Relaxed structures: Cu2ZnSnS4

In Cu2ZnSnS4, every Zn atom was replaced by Mn or Hg. Each began in the structure of Cu2ZnSnS4, and the atoms and the lattice relaxed within its symmetry.

Cu2ZnSnS4 (I-4), relaxed in RPBE (SIESTA):
{"group": "I-4", "cell": {"a": 5.57, "c": 11.176}, "sites": [["Cu", "2a", 0, 0, 0], ["Cu", "2c", 0, 0.5, 0.25], ["S", "8g", 0.2353, 0.2428, 0.1289], ["Sn", "2b", 0, 0, 0.5], ["Zn", "2d", 0, 0.5, 0.75]]}

Cu2MnSnS4 (I-4), spin-polarized, relaxed in PBE (GPAW):
{"group": "I-4", "cell": {"a": 5.488, "c": 11.038}, "sites": [["Cu", "2a", 0, 0, 0], ["Cu", "2c", 0, 0.5, 0.25], ["Mn", "2d", 0, 0.5, 0.75], ["S", "8g", 0.233, 0.2447, 0.1281], ["Sn", "2b", 0, 0, 0.5]]}

Cu2MnSnS4 (I-4), spin-polarized, relaxed in RPBE (SIESTA):
{"group": "I-4", "cell": {"a": 5.575, "c": 11.266}, "sites": [["Cu", "2a", 0, 0, 0], ["Cu", "2c", 0, 0.5, 0.25], ["Mn", "2d", 0, 0.5, 0.75], ["S", "8g", 0.2341, 0.2444, 0.1282], ["Sn", "2b", 0, 0, 0.5]]}

Cu2HgSnS4 (I-4), relaxed in PBE (GPAW):
{"group": "I-4", "cell": {"a": 5.6, "c": 11.276}, "sites": [["Cu", "2a", 0, 0, 0], ["Cu", "2c", 0, 0.5, 0.25], ["Hg", "2d", 0, 0.5, 0.75], ["S", "8g", 0.2172, 0.2603, 0.1214], ["Sn", "2b", 0, 0, 0.5]]}

Cu2HgSnS4 (I-4), relaxed in RPBE (SIESTA):
{"group": "I-4", "cell": {"a": 5.684, "c": 11.537}, "sites": [["Cu", "2a", 0, 0, 0], ["Cu", "2c", 0, 0.5, 0.25], ["Hg", "2d", 0, 0.5, 0.75], ["S", "8g", 0.2189, 0.2596, 0.1217], ["Sn", "2b", 0, 0, 0.5]]}
